Crystal record: Co3Ni3O8 (R-3m)

Co3Ni3O8 was built from Fe3O4 (Fd-3m) by replacing Fe by Ni, then replacing 50% of the Ni by Co in an ordered pattern.

We optimised the atoms and lattice with plane-wave PBEsol in VASP, keeping the symmetry. We then ran r2SCAN (VASP) on the result. For comparison we relaxed it with the machine-learned potential MACE-MPA-0.

Computing times, on virtual CPUs of a shared server
Method | k-points | One run
PBEsol (VASP) | 7×7×7 | 1.7 min on 16 CPUs
r2SCAN (VASP) | 7×7×7 | 9.7 min on 16 CPUs
MACE-MPA-0 | n/a | under 1 s on 1 CPU
One run is the wall time to compute the 14-atom cell from scratch, at fixed geometry with those k-points, plus any analysis of its bands, orbitals and charges, which differs between methods.

The density of states is a broadened average over interpolated bands, and can be 20% or more from the value at the Fermi level itself. PBEsol often misses the gap of magnetic compounds like this one. The spins were started parallel, and another order may lie lower.

The crystal is trigonal (R-3m). Its primitive cell in POSCAR format:
Co3Ni3O8
1.0
0.0064 4.0185 4.0185
4.0185 0.0064 4.0185
4.0185 4.0185 0.0064
O Co Ni
8 3 3
Direct
0.3618 0.9027 0.3618
0.8882 0.8882 0.3473
0.8839 0.8839 0.8839
0.3618 0.3618 0.9027
0.3473 0.8882 0.8882
0.3661 0.3661 0.3661
0.8882 0.3473 0.8882
0.9027 0.3618 0.3618
0.4974 0.4974 0.4974
0.125 0.125 0.125
0.7526 0.7526 0.7526
0.125 0.125 0.625
0.625 0.125 0.125
0.125 0.625 0.125

Property | Method and value
Spin moment per atom (μB) | r2SCAN gives 0.64
Volume per atom (Å³) | MACE-MPA-0 gives 10.23
Bulk modulus (GPa) | MACE-MPA-0 gives 145
Density of states within 0.4 eV of E_F (states/eV per atom) | r2SCAN gives 0.47

At 0 K, MACE-MPA-0 finds no imaginary vibration at the zone centre. Its PBEsol energy of mixing from Ni3O4 and Co3O4 in the Fd-3m structure is −7 meV/atom.